Computed properties of CaMg2NP (P4/mmm)

This crystal was built from CaMg2NSb (P4/mmm) by replacing Sb by P.

r2SCAN: meta-GGA DFT (VASP), gave the structure
HSE06: hybrid DFT (VASP), at the r2SCAN geometry
PBEsol: plane-wave DFT (VASP), relaxed for itself

Computing times, on virtual CPUs of a shared Intel Xeon server
Method | k-points | One run
r2SCAN (VASP) | 5×5×5 | not given
PBEsol (VASP) | 5×5×5 | not given
r2SCAN+D3(BJ) (GPAW) | 5×5×5 | 85 s on 2 CPUs
mTASK (VASP) | 5×5×5 | not given
MN15 (VASP) | 3×3×3 | not given
HSE06 (VASP) | 3×3×3 | not given
One run is the wall time to compute the 5-atom cell from scratch, at fixed geometry with those k-points, plus any analysis of its bands, orbitals and charges, which differs between methods.

A machine-learned potential finds that this structure, once disturbed, distorts and gains at least 59 meV per atom. The formation energy's elemental references include orthorhombic P. Optical values are for the mean permittivity over polarisations, from direct transitions, broadened by 0.1 eV or more, and lack excitons, local fields and phonons. They have a k-mesh of their own (14×14×14), which can leave them a few per cent off. For HSE06 they come from its own bands, often on a coarser mesh. The onset of absorption is not the band gap. In tests on known crystals, it was typically 23% too low in PBEsol and 8% too low in r2SCAN, but 9% too high with the hybrid HSE06.

{"space_group": "P4/mmm (No. 123)", "abc_angstrom": [4.181, 4.181, 4.73], "angles": [90, 90, 90], "sites": [["N", "1b", 0, 0, 0.5], ["Mg", "2e", 0, 0.5, 0.5], ["Ca", "1a", 0, 0, 0], ["P", "1c", 0.5, 0.5, 0]]}

Band gap (eV): r2SCAN gives 0.64, HSE06 gives 0.90, PBEsol gives 0.25
Formation energy (eV/atom): r2SCAN gives −0.980, PBEsol gives −0.887
Volume per atom (Å³): r2SCAN gives 16.54, PBEsol gives 16.36
Onset of strong absorption (10 per μm), in eV: r2SCAN gives 1.94, HSE06 gives 2.41, PBEsol gives 1.53

In r2SCAN the gap is direct; the valence edge is mainly P p and N p; the conduction edge is mainly Mg s and P s. MN15 typically makes a semiconductor's gap 1.1 eV too wide. The hybrid MN15 in the program VASP disagrees on the band gap, giving 2.64 eV. mTASK in the program VASP disagrees on the band gap, giving 1.72 eV.

At 0 K, PBEsol finds it unstable, with imaginary vibration at the zone centre (down to 134i cm⁻¹).